Relaxed structures: SrC2

Biaxial strain was applied to SrC2 in the (110) plane. Positive strain is tensile. The atoms and the rest of the lattice relaxed, so that the only stress is the imposed one.

SrC2 (I4/mmm), relaxed in HSE06 (VASP):
{"group": "I4/mmm", "cell": {"a": 4.111, "c": 6.795}, "sites": [["C", "4e", 0, 0, 0.4079], ["Sr", "2a", 0, 0, 0]]}

SrC2 (I4/mmm), relaxed in AM05 (Quantum ESPRESSO):
{"group": "I4/mmm", "cell": {"a": 4.078, "c": 6.77}, "sites": [["C", "4e", 0, 0, 0.4064], ["Sr", "2a", 0, 0, 0]]}

SrC2 (I4/mmm), relaxed in vdW-DF-cx (SIESTA):
{"group": "I4/mmm", "cell": {"a": 4.07, "c": 6.815}, "sites": [["C", "4e", 0, 0, 0.4051], ["Sr", "2a", 0, 0, 0]]}

SrC2 (I4/mmm), -2.4% biaxial strain in the (110) plane, relaxed in HSE06 (VASP):
{"group": "Fmmm", "cell": {"a": 5.674, "b": 5.869, "c": 6.631}, "sites": [["C", "8i", 0, 0, 0.4059], ["Sr", "4a", 0, 0, 0]]}

SrC2 (I4/mmm), -2.4% biaxial strain in the (110) plane, relaxed in PBEsol (GPAW):
{"group": "Fmmm", "cell": {"a": 5.586, "b": 5.771, "c": 6.585}, "sites": [["C", "8i", 0, 0, 0.4045], ["Sr", "4a", 0, 0, 0]]}

SrC2 (I4/mmm), -2.4% biaxial strain in the (110) plane, relaxed in r2SCAN (VASP):
{"group": "Fmmm", "cell": {"a": 5.665, "b": 5.854, "c": 6.649}, "sites": [["C", "8i", 0, 0, 0.4059], ["Sr", "4a", 0, 0, 0]]}

SrC2 (I4/mmm), -2.4% biaxial strain in the (110) plane, relaxed in vdW-DF-cx (SIESTA):
{"group": "Fmmm", "cell": {"a": 5.618, "b": 5.807, "c": 6.651}, "sites": [["C", "8i", 0, 0, 0.4031], ["Sr", "4a", 0, 0, 0]]}

SrC2 (I4/mmm), -1.2% biaxial strain in the (110) plane, relaxed in HSE06 (VASP):
{"group": "Fmmm", "cell": {"a": 5.744, "b": 5.841, "c": 6.713}, "sites": [["C", "8i", 0, 0, 0.4069], ["Sr", "4a", 0, 0, 0]]}

SrC2 (I4/mmm), -1.2% biaxial strain in the (110) plane, relaxed in PBEsol (GPAW):
{"group": "Fmmm", "cell": {"a": 5.655, "b": 5.747, "c": 6.666}, "sites": [["C", "8i", 0, 0, 0.4055], ["Sr", "4a", 0, 0, 0]]}

SrC2 (I4/mmm), -1.2% biaxial strain in the (110) plane, relaxed in r2SCAN (VASP):
{"group": "Fmmm", "cell": {"a": 5.735, "b": 5.829, "c": 6.731}, "sites": [["C", "8i", 0, 0, 0.4069], ["Sr", "4a", 0, 0, 0]]}

SrC2 (I4/mmm), -1.2% biaxial strain in the (110) plane, relaxed in vdW-DF-cx (SIESTA):
{"group": "Fmmm", "cell": {"a": 5.687, "b": 5.781, "c": 6.733}, "sites": [["C", "8i", 0, 0, 0.4041], ["Sr", "4a", 0, 0, 0]]}

SrC2 (I4/mmm), +1.2% biaxial strain in the (110) plane, relaxed in HSE06 (VASP):
{"group": "Fmmm", "cell": {"a": 5.787, "b": 5.883, "c": 6.876}, "sites": [["C", "8i", 0, 0, 0.4089], ["Sr", "4a", 0, 0, 0]]}

SrC2 (I4/mmm), +1.2% biaxial strain in the (110) plane, relaxed in PBEsol (GPAW):
{"group": "Fmmm", "cell": {"a": 5.7, "b": 5.792, "c": 6.828}, "sites": [["C", "8i", 0, 0, 0.4075], ["Sr", "4a", 0, 0, 0]]}

SrC2 (I4/mmm), +1.2% biaxial strain in the (110) plane, relaxed in r2SCAN (VASP):
{"group": "Fmmm", "cell": {"a": 5.781, "b": 5.874, "c": 6.894}, "sites": [["C", "8i", 0, 0, 0.4089], ["Sr", "4a", 0, 0, 0]]}

SrC2 (I4/mmm), +1.2% biaxial strain in the (110) plane, relaxed in vdW-DF-cx (SIESTA):
{"group": "Fmmm", "cell": {"a": 5.732, "b": 5.825, "c": 6.897}, "sites": [["C", "8i", 0, 0, 0.4061], ["Sr", "4a", 0, 0, 0]]}

SrC2 (I4/mmm), +2.4% biaxial strain in the (110) plane, relaxed in HSE06 (VASP):
{"group": "Fmmm", "cell": {"a": 5.761, "b": 5.953, "c": 6.957}, "sites": [["C", "8i", 0, 0, 0.4098], ["Sr", "4a", 0, 0, 0]]}

SrC2 (I4/mmm), +2.4% biaxial strain in the (110) plane, relaxed in PBEsol (GPAW):
{"group": "Fmmm", "cell": {"a": 5.678, "b": 5.861, "c": 6.909}, "sites": [["C", "8i", 0, 0, 0.4085], ["Sr", "4a", 0, 0, 0]]}

SrC2 (I4/mmm), +2.4% biaxial strain in the (110) plane, relaxed in r2SCAN (VASP):
{"group": "Fmmm", "cell": {"a": 5.757, "b": 5.944, "c": 6.976}, "sites": [["C", "8i", 0, 0, 0.4098], ["Sr", "4a", 0, 0, 0]]}

SrC2 (I4/mmm), +2.4% biaxial strain in the (110) plane, relaxed in AM05 (Quantum ESPRESSO):
{"group": "Fmmm", "cell": {"a": 5.717, "b": 5.906, "c": 6.933}, "sites": [["C", "8i", 0, 0, 0.4084], ["Sr", "4a", 0, 0, 0]]}

SrC2 (I4/mmm), +2.4% biaxial strain in the (110) plane, relaxed in vdW-DF-cx (SIESTA):
{"group": "Fmmm", "cell": {"a": 5.709, "b": 5.894, "c": 6.979}, "sites": [["C", "8i", 0, 0, 0.4071], ["Sr", "4a", 0, 0, 0]]}

SrC2 (I4/mmm), +2.4% biaxial strain in the (110) plane, other dimensions held, relaxed in HSE06 (VASP):
{"group": "Fmmm", "cell": {"a": 5.814, "b": 5.953, "c": 6.957}, "sites": [["C", "8i", 0, 0, 0.4098], ["Sr", "4a", 0, 0, 0]]}

SrC2 (I4/mmm), +2.4% biaxial strain in the (110) plane, other dimensions held, relaxed in PBEsol (GPAW):
{"group": "Fmmm", "cell": {"a": 5.723, "b": 5.861, "c": 6.909}, "sites": [["C", "8i", 0, 0, 0.4085], ["Sr", "4a", 0, 0, 0]]}

SrC2 (I4/mmm), +2.4% biaxial strain in the (110) plane, other dimensions held, relaxed in r2SCAN (VASP):
{"group": "Fmmm", "cell": {"a": 5.805, "b": 5.944, "c": 6.976}, "sites": [["C", "8i", 0, 0, 0.4098], ["Sr", "4a", 0, 0, 0]]}

SrC2 (I4/mmm), +2.4% biaxial strain in the (110) plane, other dimensions held, relaxed in vdW-DF-cx (SIESTA):
{"group": "Fmmm", "cell": {"a": 5.756, "b": 5.894, "c": 6.979}, "sites": [["C", "8i", 0, 0, 0.4071], ["Sr", "4a", 0, 0, 0]]}
